Computed properties of Ca3Al3Si2TaO14 (P321)

The starting structure is a calculated one from the Materials Cloud three-dimensional crystals database, as copied in the data set Massive Atomic Diversity.

We optimised the atoms and lattice with plane-wave HSE06 in VASP, keeping the symmetry. We then ran G0W0@HSE06 (VASP) on the result. For comparison we relaxed it with r2SCAN (VASP).

Computing times, on virtual CPUs of a shared Intel Xeon server
Method | k-points | One run
HSE06 (VASP) | 2×2×3 | 6.7 min on 16 CPUs
r2SCAN (VASP) | 3×3×5 | 4.5 min on 4 CPUs
r2SCAN-L (VASP) | 3×3×5 | 2.8 min on 4 CPUs
SCAN (VASP) | 3×3×5 | 11 min on 2 CPUs
r2SCANh (VASP) | 2×2×3 | 4 min on 16 CPUs
G0W0@HSE06 (VASP) | 2×2×3 | 43 min on 16 CPUs
evGW0@r2SCAN (VASP) | 2×2×3 | 19 min on 16 CPUs
G0W0+BSE (VASP) | 3×3×4 | 28 min on 16 CPUs
One run is the wall time to compute the 23-atom cell from scratch, at fixed geometry with those k-points, plus any analysis of its bands, orbitals and charges, which differs between methods. Semilocal runs correct the energies, forces and stresses of HSE06 (VASP) for a coarse k-mesh, and a single run's time leaves them out. The time of a method with +BSE in its name includes its semilocal bands and screening, but not the run whose gap it borrows.

The G0W0@HSE06 gap is rough, as its basis and k-mesh aren't fully converged. The HSE06 k-mesh is coarse, which can put its gap about 0.05 eV off.

data_Ca3Al3Si2TaO14
_symmetry_space_group_name_H-M 'P321'
_symmetry_Int_Tables_number 150
_cell_length_a 8.04
_cell_length_b 8.04
_cell_length_c 4.916
_cell_angle_alpha 90
_cell_angle_beta 90
_cell_angle_gamma 120
loop_
_atom_site_label
_atom_site_fract_x
_atom_site_fract_y
_atom_site_fract_z
O1 0.3333 0.6667 0.2179
O2 0.1335 0.2262 0.2407
O3 0.4725 0.1551 0.3224
Al1 0 0.2574 0.5
Si1 0.6667 0.3333 0.4573
Ca1 0 0.577 0
Ta1 0 0 0

Ca has 8 O at 2.37 to 2.86 Å; Ta has 6 O at 1.98 Å; Al has 4 O at 1.76 to 1.78 Å.

Property | HSE06 | G0W0@HSE06 | r2SCAN
Band gap (eV) | 6.41 | 7.78 | 5.25
Formation energy (eV/atom) | −3.192 | n/a | −3.345
Volume per atom (Å³) | 11.97 | n/a | 11.94

In HSE06 the gap is indirect; the valence edge is mainly O p; the conduction edge is mainly Ta d. The self-consistent evGW0@r2SCAN in the program VASP gives a band gap of 7.74 eV. Excitons were added by the Bethe-Salpeter equation (G0W0+BSE, in VASP), on PBEsol bands moved rigidly to the gap of G0W0@HSE06. In tests, such excitons' binding energies lay up to 35% above those of published calculations. The ions are held still. In a polar crystal their screening weakens the real binding, at times severalfold if it is well under 1 eV. The equation's k-mesh and limited bands can put its refractive index 5% off, or 10% near the absorption edge. Too narrow a borrowed gap puts the excitons too low by as much, and an index too high. In G0W0+BSE, the lowest direct exciton's binding energy is 1.63 eV, the lowest bright exciton's energy is 6.21 eV and the mean refractive index at 589 nm is 1.76. The binding energy counts from the smallest direct gap, and that exciton is bright.

At 0 K, PBEsol in the program VASP finds no imaginary vibration at the zone centre.